Crystal record: ZrTa7Co2Ni2 (Cmm2)

ZrTa7Co2Ni2 was modelled from Ta2Ni (I4/mcm) by making a 1 + 1 superlattice of Ni and Co (110) planes, then replacing 12.5% of the Ta by Zr in an ordered pattern.

Method
The geometry is from r2SCAN (VASP, 450 eV cutoff) under symmetry constraints. Values from PBEsol (VASP) and the machine-learned potential MACE-MPA-0 follow a separate relaxation.

Computing times, on virtual CPUs of a shared AMD EPYC server
Method | k-points | One run
r2SCAN (VASP) | 7×7×4 | not given
r2SCAN (GPAW) | 7×7×4 | 8.1 min on 8 CPUs
PBEsol (VASP) | 7×7×4 | not given
MACE-MPA-0 | n/a | under 1 s on 1 CPU
One run is the wall time to compute the 12-atom cell from scratch, at fixed geometry with those k-points, plus any analysis of its bands, orbitals and charges, which differs between methods.

The properties listed below are for a state with no moment on Co or Ni. The density of states is a broadened average over interpolated bands, and can be 20% or more from the value at the Fermi level itself.

Structure
data_ZrTa7Co2Ni2
_symmetry_space_group_name_H-M 'Cmm2'
_symmetry_Int_Tables_number 35
_cell_length_a 4.946
_cell_length_b 8.723
_cell_length_c 8.737
_cell_angle_alpha 90
_cell_angle_beta 90
_cell_angle_gamma 90
loop_
_atom_site_label
_atom_site_fract_x
_atom_site_fract_y
_atom_site_fract_z
Co1 0.25 0.25 0.9987
Ni1 0.25 0.25 0.5021
Zr1 0 0 0.4094
Ta1 0 0.5 0.911
Ta2 0 0 0.0846
Ta3 0 0.5 0.5965
Ta4 0 0.3388 0.2417
Ta5 0 0.1606 0.7568

Properties
Formation energy (eV/atom): r2SCAN gives −0.205, PBEsol gives −0.254, MACE-MPA-0 gives −0.229
Volume per atom (Å³): r2SCAN gives 15.71, PBEsol gives 15.40, MACE-MPA-0 gives 16.00
Bulk modulus (GPa): MACE-MPA-0 gives 225
Density of states within 0.4 eV of E_F (states/eV per atom): r2SCAN gives 0.87, PBEsol gives 0.92

It has no band gap in r2SCAN. The force field EAM disagrees on the bulk modulus, giving 163 GPa.

Stability
At 0 K, MACE-MPA-0 finds no imaginary vibration in a supercell of 48 atoms. Its r2SCAN energy of mixing from Ta4CoNi and Zr4CoNi in the Cmme structure is +11 meV/atom.